Relaxed structures: Hg4ZnSe5

One point defect at a time was put into Hg4ZnSe5: Se vacancy (site 2 of 5); Se vacancy (site 3 of 5). The perfect cell has 30 atoms. Its lattice was held, and the atoms relaxed.

Hg4ZnSe5 (Cm), relaxed in PBEsol (VASP):
{"group": "Cm", "cell": {"a": 7.394, "b": 4.269, "c": 17.688, "beta": 98.01}, "sites": [["Hg", "2a", 0.2032, 0, 0.6104], ["Hg", "2a", 0.3015, 0.5, 0.404], ["Hg", "2a", 0.3992, 0, 0.198], ["Hg", "2a", 0.4974, 0.5, 0.9924], ["Se", "2a", 0.0475, 0, 0.1431], ["Se", "2a", 0.146, 0.5, 0.9381], ["Se", "2a", 0.2543, 0, 0.7618], ["Se", "2a", 0.3513, 0.5, 0.5546], ["Se", "2a", 0.4497, 0, 0.3488], ["Zn", "2a", 0.0999, 0.5, 0.7987]]}

A neutral Se vacancy (site 2 of 5) in Hg4ZnSe5 (Cm), 30-atom cell, relaxed in PBEsol (VASP):
29
Lattice="-6.4038 -3.6972 0 -6.4038 3.6972 0 2.1346 -1.2324 -17.5154" pbc="T T T"
Hg -6.408 -1.301 -17.472
Hg -2.077 -1.194 -17.472
Hg 2.079 -1.201 -17.465
Se -4.228 -2.437 -16.433
Se -6.407 1.183 -16.433
Se -2.176 1.256 -16.416
Zn -4.26 -2.46 -14.016
Zn -6.403 1.222 -14.016
Zn -2.143 1.237 -13.995
Se -8.538 0.003 -13.285
Se -4.272 -0.002 -13.285
Se 0.002 -0.001 -13.318
Hg -4.373 -0.055 -10.661
Hg 0.088 -0.051 -10.695
Hg -8.542 0.117 -10.661
Se -6.478 -1.276 -9.624
Se -2.134 -1.146 -9.624
Se -4.213 2.433 -9.633
Hg -2.126 -1.667 -7.082
Hg -6.023 -1.023 -7.082
Hg -4.669 2.695 -7.095
Se -4.261 -2.467 -5.806
Se -6.398 1.226 -5.806
Hg -2.09 1.206 -5.408
Hg -4.269 -2.452 -2.768
Hg -6.414 1.226 -2.768
Se -8.544 -0.292 -2.572
Se -0.241 0.139 -2.568
Se -4.02 0.151 -2.572

A neutral Se vacancy (site 3 of 5) in Hg4ZnSe5 (Cm), 30-atom cell, relaxed in PBEsol (VASP):
29
Lattice="-6.4038 -3.6972 0 -6.4038 3.6972 0 2.1346 -1.2324 -17.5154" pbc="T T T"
Hg -6.397 -1.231 -17.408
Hg -2.132 -1.239 -17.408
Hg 2.124 -1.226 -17.424
Se -4.267 -2.467 -16.377
Se -6.401 1.232 -16.377
Se -2.141 1.236 -16.403
Zn -4.272 -2.435 -13.96
Zn -6.432 1.22 -13.96
Zn -2.12 1.224 -13.982
Se 0.008 -0.004 -13.26
Se -8.561 -0.01 -13.249
Se -4.272 0.024 -13.249
Hg -4.262 -0.399 -10.671
Hg -8.189 0.194 -10.671
Hg -0.379 0.219 -10.692
Se -6.397 -1.236 -9.409
Se -2.128 -1.237 -9.409
Hg -4.211 2.431 -9.002
Hg -6.403 -1.232 -6.377
Hg -2.135 -1.233 -6.377
Se -4.269 -2.753 -6.183
Se -6.154 1.376 -6.183
Se -2.383 1.376 -6.182
Hg -4.267 -2.535 -3.561
Hg -6.342 1.266 -3.561
Hg -2.205 1.273 -3.557
Se -4.272 -0.053 -2.508
Se -8.494 0.028 -2.508
Se -0.046 0.027 -2.518
